Crystal record: CsScMo2O8 (P-3m1)

The starting structure is that of CsScW2O8 (C2/m), with W replaced by Mo.

How was it computed?
Structure relaxed by PBE in a DFT program. Also run on that structure: the hybrid HSEsol. Relaxed separately: the machine-learned potential CHGNet 0.3.0.

Computing times, on virtual CPUs of a shared Intel Xeon (Granite Rapids) server
Method | k-points | One run
PBE | 5×5×3 | 35 s on 1 CPU
r2SCAN | 5×5×3 | 31 s on 1 CPU
HSEsol | 3×3×2 | 2.2 min on 2 CPUs
CHGNet 0.3.0 | n/a | under 1 s on 1 CPU
One run is the wall time to compute the 12-atom cell from scratch, at fixed geometry with those k-points, plus any analysis of its bands, orbitals and charges, which differs between methods.

What does the calculation predict?
Band gap (eV): PBE gives 3.62, HSEsol gives 5.08
Formation energy (eV/atom): PBE gives −2.457
Volume per atom (Å³): PBE gives 20.96, CHGNet 0.3.0 gives 21.24
Bulk modulus (GPa): PBE gives 23, CHGNet 0.3.0 gives 17
Harmonic-mean electron mass (m_e): PBE gives 1.183
Shear modulus (GPa): PBE gives 15, CHGNet 0.3.0 gives 11

In PBE the gap is direct; the valence edge is mainly O p; the conduction edge is mainly Mo d and Sc d.

What is known of its stability?
At 0 K, PBE finds no imaginary vibration at the zone centre, though CHGNet 0.3.0 finds a vibration that is very soft or unstable.

Where are the atoms?
The crystal is trigonal (P-3m1). Its primitive cell in fractional coordinates:
a, b, c = 5.881, 5.881, 8.398 Å; α, β, γ = 90°, 90°, 60°
O 0.3333 0.3333 0.4214
O 0.6667 0.6667 0.5786
O 0.1664 0.6672 0.1485
O 0.8336 0.3328 0.8515
O 0.3328 0.8336 0.8515
O 0.6672 0.1664 0.1485
O 0.1664 0.1664 0.1485
O 0.8336 0.8336 0.8515
Sc 0 0 0
Mo 0.3333 0.3333 0.2148
Mo 0.6667 0.6667 0.7852
Cs 0 0 0.5